Relaxed structures: Ag2V3S6Te

The amount of N in Ag2V3S6Te was varied, by putting it in place of one S atom (4-fold site) in cells of 36 and 12 atoms. In each cell the atoms and the lattice relaxed.

N substituting for S (4-fold site) in Ag2V3S6Te (P-62m), 5.56% N, relaxed in r2SCAN (doubtful: the result may have an error that comes from the set-up or the analysis):
{"group": "R3", "cell": {"a": 9.532, "c": 24.198}, "sites": [["Ag", "3a", 0, 0, 0.0012], ["Ag", "3a", 0, 0, 0.335], ["Ag", "3a", 0, 0, 0.6635], ["Ag", "9b", 0.0021, 0.3191, 0.0012], ["N", "3a", 0, 0, 0.868], ["S", "3a", 0, 0, 0.1094], ["S", "3a", 0, 0, 0.2301], ["S", "3a", 0, 0, 0.4397], ["S", "3a", 0, 0, 0.5615], ["S", "3a", 0, 0, 0.7646], ["S", "9b", 0.0002, 0.333, 0.4407], ["S", "9b", 0.0003, 0.6722, 0.8915], ["S", "9b", 0.0003, 0.6686, 0.1106], ["S", "9b", 0.006, 0.3369, 0.5618], ["Te", "9b", 0.0017, 0.6774, 0.0001], ["V", "9b", 0.0986, 0.2061, 0.8333], ["V", "9b", 0.1058, 0.2208, 0.169], ["V", "9b", 0.1065, 0.2194, 0.5008]]}

N substituting for S (4-fold site) in Ag2V3S6Te (P-62m), 5.56% N, relaxed in PBEsol (doubtful: the result may have an error that comes from the set-up or the analysis):
{"group": "R3", "cell": {"a": 9.359, "c": 23.995}, "sites": [["Ag", "3a", 0, 0, 0.0024], ["Ag", "3a", 0, 0, 0.3349], ["Ag", "3a", 0, 0, 0.6639], ["Ag", "9b", 0.0025, 0.3221, 0.001], ["N", "3a", 0, 0, 0.8683], ["S", "3a", 0, 0, 0.1083], ["S", "3a", 0, 0, 0.231], ["S", "3a", 0, 0, 0.4388], ["S", "3a", 0, 0, 0.5623], ["S", "3a", 0, 0, 0.7648], ["S", "9b", 0.0003, 0.6716, 0.8917], ["S", "9b", 0.0006, 0.669, 0.1102], ["S", "9b", 0.0007, 0.3339, 0.1062], ["S", "9b", 0.0056, 0.3363, 0.5627], ["Te", "9b", 0.0012, 0.6767, 0.0003], ["V", "9b", 0.0995, 0.2087, 0.8332], ["V", "9b", 0.105, 0.2201, 0.1689], ["V", "9b", 0.1061, 0.2192, 0.5007]]}

N substituting for S (4-fold site) in Ag2V3S6Te (P-62m), 5.56% N, relaxed in HSE06 (doubtful: the result may have an error that comes from the set-up or the analysis):
{"group": "R3", "cell": {"a": 9.438, "c": 24.216}, "sites": [["Ag", "3a", 0, 0, 0.3307], ["Ag", "3a", 0, 0, 0.6697], ["Ag", "3a", 0, 0, 0.9986], ["Ag", "9b", 0.0113, 0.3423, 0.9988], ["N", "3a", 0, 0, 0.4656], ["S", "3a", 0, 0, 0.1041], ["S", "3a", 0, 0, 0.2234], ["S", "3a", 0, 0, 0.5678], ["S", "3a", 0, 0, 0.7722], ["S", "3a", 0, 0, 0.8932], ["S", "9b", 0.0001, 0.6718, 0.4417], ["S", "9b", 0.001, 0.3338, 0.5588], ["S", "9b", 0.0016, 0.6671, 0.8896], ["S", "9b", 0.0028, 0.3301, 0.4388], ["Te", "9b", 0.0098, 0.6682, 0], ["V", "9b", 0.2059, 0.0991, 0.5001], ["V", "9b", 0.218, 0.4445, 0.8311], ["V", "9b", 0.2192, 0.1068, 0.8325]]}

N substituting for S (4-fold site) in Ag2V3S6Te (P-62m), 16.7% N, relaxed in r2SCAN:
12
Lattice="5.4515 0 0 -2.7258 4.7212 0 0 0 7.9336" pbc="T T T"
Ag 0 3.147 0.422
S 2.726 1.574 2.402
S 0 0 2.518
N 0 3.147 2.9
V -0.872 1.728 3.865
V 1.665 3.102 3.865
V -0.793 4.612 3.865
S 0 0 5.207
S 2.726 1.574 5.294
S 0 3.147 5.526
Ag 2.726 1.574 7.822
Te 0 0 7.884

N substituting for S (4-fold site) in Ag2V3S6Te (P-62m), 16.7% N, relaxed in PBEsol:
12
Lattice="5.3571 0 0 -2.6786 4.6394 0 0 0 7.8438" pbc="T T T"
Ag 0 3.093 0.416
S 2.679 1.546 2.356
S 0 0 2.487
N 0 3.093 2.827
V -0.867 1.688 3.822
V 1.65 3.044 3.822
V -0.783 4.546 3.822
S 0 0 5.162
S 2.679 1.546 5.268
S 0 3.093 5.475
Ag 2.679 1.546 7.74
Te 0 0 7.787

N substituting for S (4-fold site) in Ag2V3S6Te (P-62m), 16.7% N, relaxed in HSE06:
12
Lattice="5.4236 0 0 -2.7118 4.697 0 0 0 7.931" pbc="T T T"
Ag 0 3.131 0.327
S 2.712 1.566 2.429
S 0 0 2.537
N 0 3.131 2.922
V -0.857 1.738 3.871
V 1.635 3.086 3.871
V -0.778 4.57 3.871
S 0 0 5.206
S 2.712 1.566 5.277
S 0 3.131 5.519
Ag 2.712 1.566 7.819
Te 0 0 7.903
